Relaxed structures: HfSi2

Biaxial strain was applied to HfSi2 in the (010) plane. Positive strain is tensile. The atoms and the rest of the lattice relaxed, so that the only stress is the imposed one.

HfSi2 (Cmcm), relaxed in SOGGA (VASP):
{"group": "Cmcm", "cell": {"a": 3.647, "b": 14.233, "c": 3.633}, "sites": [["Hf", "4c", 0, 0.1041, 0.25], ["Si", "4c", 0, 0.2502, 0.75], ["Si", "4c", 0, 0.4443, 0.25]]}

HfSi2 (Cmcm), relaxed in r2SCAN+rVV10+SOC (our DFT code):
{"group": "Cmcm", "cell": {"a": 3.648, "b": 14.507, "c": 3.637}, "sites": [["Hf", "4c", 0, 0.1054, 0.25], ["Si", "4c", 0, 0.2502, 0.75], ["Si", "4c", 0, 0.4465, 0.25]]}

HfSi2 (Cmcm), +0.5% biaxial strain in the (010) plane, relaxed in r2SCAN (our DFT code):
{"group": "Cmcm", "cell": {"a": 3.674, "b": 14.526, "c": 3.66}, "sites": [["Hf", "4c", 0, 0.1055, 0.75], ["Si", "4c", 0, 0.2502, 0.25], ["Si", "4c", 0, 0.4467, 0.75]]}

HfSi2 (Cmcm), +0.5% biaxial strain in the (010) plane, relaxed in PBEsol (our DFT code):
{"group": "Cmcm", "cell": {"a": 3.668, "b": 14.286, "c": 3.654}, "sites": [["Hf", "4c", 0, 0.1045, 0.75], ["Si", "4c", 0, 0.2502, 0.25], ["Si", "4c", 0, 0.4445, 0.75]]}

HfSi2 (Cmcm), +0.5% biaxial strain in the (010) plane, relaxed in r2SCAN+rVV10+SOC (our DFT code):
{"group": "Cmcm", "cell": {"a": 3.666, "b": 14.448, "c": 3.655}, "sites": [["Hf", "4c", 0, 0.1052, 0.75], ["Si", "4c", 0, 0.2502, 0.25], ["Si", "4c", 0, 0.4463, 0.75]]}

HfSi2 (Cmcm), +0.5% biaxial strain in the (010) plane, relaxed in HSE06 (our DFT code):
{"group": "Cmcm", "cell": {"a": 3.672, "b": 14.549, "c": 3.662}, "sites": [["Hf", "4c", 0, 0.1057, 0.75], ["Si", "4c", 0, 0.2501, 0.25], ["Si", "4c", 0, 0.4462, 0.75]]}

HfSi2 (Cmcm), +1% biaxial strain in the (010) plane, relaxed in r2SCAN (our DFT code):
{"group": "Cmcm", "cell": {"a": 3.692, "b": 14.468, "c": 3.678}, "sites": [["Hf", "4c", 0, 0.1053, 0.75], ["Si", "4c", 0, 0.2502, 0.25], ["Si", "4c", 0, 0.4465, 0.75]]}

HfSi2 (Cmcm), +1% biaxial strain in the (010) plane, relaxed in PBEsol (our DFT code):
{"group": "Cmcm", "cell": {"a": 3.686, "b": 14.226, "c": 3.673}, "sites": [["Hf", "4c", 0, 0.1042, 0.75], ["Si", "4c", 0, 0.2502, 0.25], ["Si", "4c", 0, 0.4442, 0.75]]}

HfSi2 (Cmcm), +1% biaxial strain in the (010) plane, relaxed in r2SCAN+rVV10+SOC (our DFT code):
{"group": "Cmcm", "cell": {"a": 3.684, "b": 14.393, "c": 3.673}, "sites": [["Hf", "4c", 0, 0.105, 0.75], ["Si", "4c", 0, 0.2502, 0.25], ["Si", "4c", 0, 0.446, 0.75]]}

HfSi2 (Cmcm), +1% biaxial strain in the (010) plane, relaxed in HSE06 (our DFT code):
{"group": "Cmcm", "cell": {"a": 3.69, "b": 14.48, "c": 3.68}, "sites": [["Hf", "4c", 0, 0.1053, 0.25], ["Si", "4c", 0, 0.25, 0.75], ["Si", "4c", 0, 0.4459, 0.25]]}

HfSi2 (Cmcm), +1.5% biaxial strain in the (010) plane, relaxed in r2SCAN (our DFT code):
{"group": "Cmcm", "cell": {"a": 3.711, "b": 14.416, "c": 3.697}, "sites": [["Hf", "4c", 0, 0.1051, 0.25], ["Si", "4c", 0, 0.2502, 0.75], ["Si", "4c", 0, 0.4463, 0.25]]}

HfSi2 (Cmcm), +1.5% biaxial strain in the (010) plane, relaxed in PBEsol (our DFT code):
{"group": "Cmcm", "cell": {"a": 3.705, "b": 14.167, "c": 3.691}, "sites": [["Hf", "4c", 0, 0.104, 0.75], ["Si", "4c", 0, 0.2502, 0.25], ["Si", "4c", 0, 0.4439, 0.75]]}

HfSi2 (Cmcm), +1.5% biaxial strain in the (010) plane, relaxed in SOGGA (VASP):
{"group": "Cmcm", "cell": {"a": 3.701, "b": 14.05, "c": 3.688}, "sites": [["Hf", "4c", 0, 0.1033, 0.75], ["Si", "4c", 0, 0.2502, 0.25], ["Si", "4c", 0, 0.4432, 0.75]]}

HfSi2 (Cmcm), +1.5% biaxial strain in the (010) plane, relaxed in r2SCAN+rVV10+SOC (our DFT code):
{"group": "Cmcm", "cell": {"a": 3.703, "b": 14.341, "c": 3.691}, "sites": [["Hf", "4c", 0, 0.1048, 0.75], ["Si", "4c", 0, 0.2502, 0.25], ["Si", "4c", 0, 0.4458, 0.75]]}

HfSi2 (Cmcm), +1.5% biaxial strain in the (010) plane, relaxed in HSE06 (our DFT code):
{"group": "Cmcm", "cell": {"a": 3.709, "b": 14.412, "c": 3.698}, "sites": [["Hf", "4c", 0, 0.105, 0.75], ["Si", "4c", 0, 0.25, 0.25], ["Si", "4c", 0, 0.4455, 0.75]]}

HfSi2 (Cmcm), +1.5% biaxial strain in the (010) plane, other dimensions held, relaxed in r2SCAN (our DFT code):
{"group": "Cmcm", "cell": {"a": 3.711, "b": 14.588, "c": 3.697}, "sites": [["Hf", "4c", 0, 0.1056, 0.25], ["Si", "4c", 0, 0.2502, 0.75], ["Si", "4c", 0, 0.4469, 0.25]]}

HfSi2 (Cmcm), +1.5% biaxial strain in the (010) plane, other dimensions held, relaxed in PBEsol (our DFT code):
{"group": "Cmcm", "cell": {"a": 3.705, "b": 14.345, "c": 3.691}, "sites": [["Hf", "4c", 0, 0.1045, 0.75], ["Si", "4c", 0, 0.2502, 0.25], ["Si", "4c", 0, 0.4447, 0.75]]}

HfSi2 (Cmcm), +1.5% biaxial strain in the (010) plane, other dimensions held, relaxed in r2SCAN+rVV10+SOC (our DFT code):
{"group": "Cmcm", "cell": {"a": 3.703, "b": 14.506, "c": 3.691}, "sites": [["Hf", "4c", 0, 0.1053, 0.75], ["Si", "4c", 0, 0.2502, 0.25], ["Si", "4c", 0, 0.4464, 0.75]]}

HfSi2 (Cmcm), +1.5% biaxial strain in the (010) plane, other dimensions held, relaxed in HSE06 (our DFT code):
{"group": "Cmcm", "cell": {"a": 3.709, "b": 14.608, "c": 3.698}, "sites": [["Hf", "4c", 0, 0.1058, 0.75], ["Si", "4c", 0, 0.2501, 0.25], ["Si", "4c", 0, 0.4463, 0.75]]}
